Relaxed structures: LiHgSn

In LiHgSn, every Hg atom was replaced by Mg or Ag. Each began in the structure of LiHgSn, and the atoms and the lattice relaxed within its symmetry.

LiHgSn (P63/mmc), relaxed in PBE (GPAW):
{"group": "P6_3/mmc", "cell": {"a": 4.979, "c": 6.538}, "sites": [["Hg", "2c", "1/3", "2/3", 0.25], ["Li", "2a", 0, 0, 0], ["Sn", "2d", "1/3", "2/3", 0.75]]}

LiAgSn (P63/mmc), unstable to distortion according to a learned potential, relaxed in PBE (GPAW):
{"group": "P6_3/mmc", "cell": {"a": 4.796, "c": 6.09}, "sites": [["Ag", "2c", "1/3", "2/3", 0.25], ["Li", "2a", 0, 0, 0], ["Sn", "2d", "1/3", "2/3", 0.75]]}

LiMgSn (P63/mmc), held on the lattice of LiHgSn, relaxed in PBE (GPAW):
{"group": "P6_3/mmc", "cell": {"a": 4.978, "c": 6.54}, "sites": [["Li", "2a", 0, 0, 0], ["Mg", "2c", "1/3", "2/3", 0.25], ["Sn", "2d", "1/3", "2/3", 0.75]]}
